Relaxed structures: COS

Hydrostatic pressure was applied to COS. The atoms and the lattice relaxed at each pressure.

COS (R3m), relaxed in optB88-vdW (CP2K):
{"group": "R3m", "cell": {"a": 6.03, "c": 5.797}, "sites": [["C", "3a", 0, 0, 0.7994], ["O", "3a", 0, 0, 0.0024], ["S", "3a", 0, 0, 0.5284]]}

COS (R3m), at 1.5 GPa, relaxed in HSE06+D3 (VASP):
{"group": "R3m", "cell": {"a": 5.907, "c": 5.696}, "sites": [["C", "3a", 0, 0, 0.7991], ["O", "3a", 0, 0, 0.003], ["S", "3a", 0, 0, 0.5281]]}

COS (R3m), at 1.5 GPa, relaxed in rVV10 (our DFT code):
{"group": "R3m", "cell": {"a": 5.732, "c": 5.67}, "sites": [["C", "3a", 0, 0, 0.7999], ["O", "3a", 0, 0, 0.0066], ["S", "3a", 0, 0, 0.5237]]}

COS (R3m), at 1.5 GPa, relaxed in r2SCAN+D3(BJ) (our DFT code):
{"group": "R3m", "cell": {"a": 5.749, "c": 5.687}, "sites": [["C", "3a", 0, 0, 0.7999], ["O", "3a", 0, 0, 0.0037], ["S", "3a", 0, 0, 0.5267]]}

COS (R3m), at 1.5 GPa, relaxed in rev-vdW-DF2 (VASP):
{"group": "R3m", "cell": {"a": 5.725, "c": 5.675}, "sites": [["C", "3a", 0, 0, 0.799], ["O", "3a", 0, 0, 0.0063], ["S", "3a", 0, 0, 0.5249]]}

COS (R3m), at 1.5 GPa, relaxed in r2SCAN+rVV10 (VASP):
{"group": "R3m", "cell": {"a": 5.689, "c": 5.651}, "sites": [["C", "3a", 0, 0, 0.7991], ["O", "3a", 0, 0, 0.0059], ["S", "3a", 0, 0, 0.5252]]}

COS (R3m), at 1.5 GPa, relaxed in optB88-vdW (CP2K):
{"group": "R3m", "cell": {"a": 5.74, "c": 5.678}, "sites": [["C", "3a", 0, 0, 0.7997], ["O", "3a", 0, 0, 0.007], ["S", "3a", 0, 0, 0.5235]]}

COS (R3m), at 3 GPa, relaxed in HSE06+D3 (VASP):
{"group": "R3m", "cell": {"a": 5.687, "c": 5.603}, "sites": [["C", "3a", 0, 0, 0.7993], ["O", "3a", 0, 0, 0.0066], ["S", "3a", 0, 0, 0.5243]]}

COS (R3m), at 3 GPa, relaxed in rVV10 (our DFT code):
{"group": "R3m", "cell": {"a": 5.572, "c": 5.595}, "sites": [["C", "3a", 0, 0, 0.8], ["O", "3a", 0, 0, 0.0095], ["S", "3a", 0, 0, 0.5207]]}

COS (R3m), at 3 GPa, relaxed in r2SCAN+D3(BJ) (our DFT code):
{"group": "R3m", "cell": {"a": 5.576, "c": 5.602}, "sites": [["C", "3a", 0, 0, 0.8001], ["O", "3a", 0, 0, 0.007], ["S", "3a", 0, 0, 0.5231]]}

COS (R3m), at 3 GPa, relaxed in rev-vdW-DF2 (VASP):
{"group": "R3m", "cell": {"a": 5.548, "c": 5.591}, "sites": [["C", "3a", 0, 0, 0.7992], ["O", "3a", 0, 0, 0.0096], ["S", "3a", 0, 0, 0.5214]]}

COS (R3m), at 3 GPa, relaxed in r2SCAN+rVV10 (VASP):
{"group": "R3m", "cell": {"a": 5.533, "c": 5.575}, "sites": [["C", "3a", 0, 0, 0.7993], ["O", "3a", 0, 0, 0.0089], ["S", "3a", 0, 0, 0.522]]}

COS (R3m), at 3 GPa, relaxed in optB88-vdW (CP2K):
{"group": "R3m", "cell": {"a": 5.576, "c": 5.605}, "sites": [["C", "3a", 0, 0, 0.7998], ["O", "3a", 0, 0, 0.0098], ["S", "3a", 0, 0, 0.5206]]}

COS (R3m), at 4.5 GPa, relaxed in HSE06+D3 (VASP):
{"group": "R3m", "cell": {"a": 5.54, "c": 5.538}, "sites": [["C", "3a", 0, 0, 0.7995], ["O", "3a", 0, 0, 0.0091], ["S", "3a", 0, 0, 0.5216]]}

COS (R3m), at 4.5 GPa, relaxed in rVV10 (our DFT code):
{"group": "R3m", "cell": {"a": 5.458, "c": 5.541}, "sites": [["C", "3a", 0, 0, 0.8001], ["O", "3a", 0, 0, 0.0116], ["S", "3a", 0, 0, 0.5184]]}

COS (R3m), at 4.5 GPa, relaxed in r2SCAN+D3(BJ) (our DFT code):
{"group": "R3m", "cell": {"a": 5.455, "c": 5.541}, "sites": [["C", "3a", 0, 0, 0.8002], ["O", "3a", 0, 0, 0.0094], ["S", "3a", 0, 0, 0.5207]]}

COS (R3m), at 4.5 GPa, relaxed in rev-vdW-DF2 (VASP):
{"group": "R3m", "cell": {"a": 5.426, "c": 5.532}, "sites": [["C", "3a", 0, 0, 0.7993], ["O", "3a", 0, 0, 0.012], ["S", "3a", 0, 0, 0.5189]]}

COS (R3m), at 4.5 GPa, relaxed in r2SCAN+rVV10 (VASP):
{"group": "R3m", "cell": {"a": 5.421, "c": 5.52}, "sites": [["C", "3a", 0, 0, 0.7994], ["O", "3a", 0, 0, 0.0111], ["S", "3a", 0, 0, 0.5198]]}

COS (R3m), at 4.5 GPa, relaxed in optB88-vdW (CP2K):
{"group": "R3m", "cell": {"a": 5.458, "c": 5.555}, "sites": [["C", "3a", 0, 0, 0.7999], ["O", "3a", 0, 0, 0.0118], ["S", "3a", 0, 0, 0.5186]]}
